Relaxed structures: CaCl2

Biaxial strain was applied to CaCl2 in the (100) plane. Positive strain is tensile. The atoms and the rest of the lattice relaxed, so that the only stress is the imposed one.

CaCl2 (Pnnm), -2% biaxial strain in the (100) plane, relaxed in PBEsol (Quantum ESPRESSO):
{"group": "Pnnm", "cell": {"a": 6.274, "b": 6.319, "c": 4.043}, "sites": [["Ca", "2a", 0, 0, 0], ["Cl", "4g", 0.1581, 0.7643, 0.5]]}

CaCl2 (Pnnm), -1% biaxial strain in the (100) plane, relaxed in PBEsol (Quantum ESPRESSO):
{"group": "Pnnm", "cell": {"a": 6.338, "b": 6.338, "c": 4.084}, "sites": [["Ca", "2a", 0, 0, 0], ["Cl", "4g", 0.1772, 0.7827, 0.5]]}

CaCl2 (Pnnm), +1% biaxial strain in the (100) plane, relaxed in PBEsol (Quantum ESPRESSO):
{"group": "Pnnm", "cell": {"a": 6.103, "b": 6.466, "c": 4.167}, "sites": [["Ca", "2a", 0, 0, 0], ["Cl", "4g", 0.2274, 0.8335, 0.5]]}

CaCl2 (Pnnm), +2% biaxial strain in the (100) plane, relaxed in PBEsol (Quantum ESPRESSO):
{"group": "Pnnm", "cell": {"a": 6.026, "b": 6.53, "c": 4.208}, "sites": [["Ca", "2a", 0, 0, 0], ["Cl", "4g", 0.225, 0.8315, 0.5]]}

CaCl2 (Pnnm), +2% biaxial strain in the (100) plane, other dimensions held, relaxed in PBEsol (Quantum ESPRESSO):
{"group": "Pnnm", "cell": {"a": 6.256, "b": 6.53, "c": 4.208}, "sites": [["Ca", "2a", 0, 0, 0], ["Cl", "4g", 0.2059, 0.8151, 0.5]]}
